Relaxed structures: Na4MgSi2Se6

One point defect at a time was put into Na4MgSi2Se6: Se-on-Na antisite (site 1 of 4); Na vacancy (site 3 of 4); Se vacancy (site 1 of 3). The perfect cell has 26 atoms. Its lattice was held, and the atoms relaxed.

A neutral Se-on-Na antisite (site 1 of 4) in Na4MgSi2Se6 (C2), 26-atom cell, spin-polarized, relaxed in r2SCAN:
26
Lattice="-7.6516 0 0.0065 1.7974 -5.9277 6.7509 1.7974 5.9277 6.7509" pbc="T T T"
Se -2.286 -0.236 1.86
Si -2.175 1.77 2.961
Na -4.776 -0.445 3.42
Mg -1.037 -2.046 3.544
Si 0.002 1.834 3.751
Se -3.685 1.948 4.651
Se 0.434 -4.106 4.817
Se 0.506 3.679 4.957
Se -3.282 -2.38 5.138
Se 0.081 -0.069 5.122
Na -2.028 -4.435 6.754
Na 1.797 -2.288 6.751
Se -2.028 0.236 6.754
Na 1.797 1.769 6.751
Na -2.028 3.321 6.754
Na 1.797 5.874 6.751
Se -0.775 -2.38 8.37
Se -4.138 -0.069 8.386
Se -4.563 3.679 8.551
Se -4.491 -4.106 8.692
Se -0.371 1.948 8.858
Si -4.058 1.834 9.758
Mg -3.02 -2.046 9.964
Na 0.719 -0.445 10.088
Si -1.881 1.77 10.547
Se -1.771 -0.236 11.649

A neutral Se-on-Na antisite (site 1 of 4) in Na4MgSi2Se6 (C2), 26-atom cell, spin-polarized, relaxed in PBEsol:
26
Lattice="-7.6314 0 -0.0086 1.806 -5.8904 6.7263 1.806 5.8904 6.7263" pbc="T T T"
Se -2.272 -0.239 1.83
Si -2.164 1.778 2.927
Na -4.752 -0.442 3.411
Mg -1.019 -2.037 3.493
Si 0.008 1.819 3.734
Se -3.613 1.942 4.67
Se 0.404 -4.082 4.789
Se 0.529 3.662 4.948
Se -3.227 -2.308 5.126
Se 0.068 -0.098 5.098
Na -2.01 -4.4 6.722
Na 1.806 -2.277 6.726
Se -2.01 0.105 6.722
Na 1.806 1.724 6.726
Na -2.01 3.342 6.722
Na 1.806 5.867 6.726
Se -0.792 -2.308 8.318
Se -4.087 -0.098 8.346
Se -4.548 3.662 8.496
Se -4.423 -4.082 8.655
Se -0.407 1.942 8.774
Si -4.028 1.819 9.71
Mg -3 -2.037 9.951
Na 0.733 -0.442 10.033
Si -1.855 1.778 10.517
Se -1.748 -0.239 11.614

A neutral Na vacancy (site 3 of 4) in Na4MgSi2Se6 (C2), 26-atom cell, relaxed in r2SCAN:
25
Lattice="-7.6516 0 0.0065 1.7974 -5.9277 6.7509 1.7974 5.9277 6.7509" pbc="T T T"
Se -2.255 -0.226 1.878
Si -2.151 1.766 2.973
Mg -1.016 -2.063 3.432
Na -4.81 -0.413 3.386
Si 0.108 1.795 3.73
Se 0.319 -4.054 4.815
Se -3.455 1.901 4.83
Se 0.278 -0.152 4.943
Se 0.539 3.605 5.022
Se -3.261 -2.39 5.099
Na 1.797 -5.906 6.751
Na 1.797 -2.278 6.751
Na -2.028 0.001 6.754
Na 1.797 1.633 6.751
Na -2.028 3.86 6.754
Se -0.796 -2.39 8.409
Se -4.596 3.605 8.487
Se -4.335 -0.152 8.565
Se -4.375 -4.054 8.693
Se -0.602 1.901 8.678
Si -4.165 1.795 9.779
Mg -3.04 -2.063 10.076
Na 0.753 -0.413 10.122
Si -1.906 1.766 10.535
Se -1.801 -0.226 11.63

A neutral Na vacancy (site 3 of 4) in Na4MgSi2Se6 (C2), 26-atom cell, relaxed in PBEsol:
25
Lattice="-7.6314 0 -0.0086 1.806 -5.8904 6.7263 1.806 5.8904 6.7263" pbc="T T T"
Se -2.24 -0.248 1.876
Si -2.139 1.759 2.953
Mg -1 -2.056 3.426
Na -4.783 -0.427 3.384
Si 0.119 1.783 3.706
Se 0.303 -4.034 4.811
Se -3.448 1.915 4.81
Se 0.28 -0.164 4.928
Se 0.557 3.594 5.003
Se -3.225 -2.382 5.111
Na 1.806 -5.857 6.726
Na 1.806 -2.274 6.726
Na -2.01 0.054 6.722
Na 1.806 1.616 6.726
Na -2.01 3.849 6.722
Se -0.794 -2.382 8.333
Se -4.576 3.594 8.441
Se -4.299 -0.164 8.516
Se -4.323 -4.034 8.633
Se -0.571 1.915 8.634
Si -4.139 1.783 9.738
Mg -3.019 -2.056 10.018
Na 0.764 -0.427 10.06
Si -1.881 1.759 10.491
Se -1.779 -0.248 11.568

A neutral Se vacancy (site 1 of 3) in Na4MgSi2Se6 (C2), 26-atom cell, relaxed in r2SCAN:
25
Lattice="-7.6516 0 0.0065 1.7974 -5.9277 6.7509 1.7974 5.9277 6.7509" pbc="T T T"
Se -2.258 -0.165 1.836
Mg -1.139 -2.222 3.148
Si -1.953 1.775 3.088
Na -4.828 -0.293 3.36
Si 0.222 1.546 3.955
Se 0.301 -3.888 4.805
Se -3.416 1.867 4.863
Se -3.27 -2.311 4.964
Se 0.552 3.652 5.015
Na -2.075 -0.069 6.727
Na -5.787 1.754 6.691
Na -1.979 3.731 6.704
Na -2.103 -4.295 6.838
Na 1.804 -2.313 6.878
Se -0.746 -2.348 8.524
Se -4.608 3.699 8.529
Se -4.384 -0.111 8.556
Se -0.647 1.799 8.596
Se -4.418 -4.038 8.697
Si -4.17 1.835 9.757
Mg -3.091 -2.125 10.13
Na 0.788 -0.422 10.151
Si -1.964 1.764 10.476
Se -1.773 -0.166 11.674
Na 3.56 -0.009 13.459

A neutral Se vacancy (site 1 of 3) in Na4MgSi2Se6 (C2), 26-atom cell, relaxed in PBEsol:
25
Lattice="-7.6314 0 -0.0086 1.806 -5.8904 6.7263 1.806 5.8904 6.7263" pbc="T T T"
Se -2.248 -0.173 1.818
Si -1.943 1.771 3.063
Mg -1.115 -2.19 3.15
Na -4.806 -0.301 3.343
Si 0.223 1.52 3.943
Se 0.297 -3.857 4.792
Se -3.418 1.864 4.835
Se -3.247 -2.29 4.952
Se 0.555 3.62 5.007
Na -2.034 -0.045 6.678
Na -5.76 1.735 6.67
Na -1.966 3.698 6.682
Na -2.09 -4.282 6.805
Na 1.806 -2.291 6.839
Se -0.738 -2.321 8.471
Se -4.336 -0.13 8.511
Se -4.573 3.691 8.476
Se -4.397 -4.011 8.647
Se -0.609 1.793 8.554
Si -4.136 1.824 9.707
Mg -3.063 -2.114 10.079
Na 0.809 -0.429 10.11
Si -1.932 1.749 10.432
Se -1.754 -0.19 11.624
Na 3.569 0.012 13.402
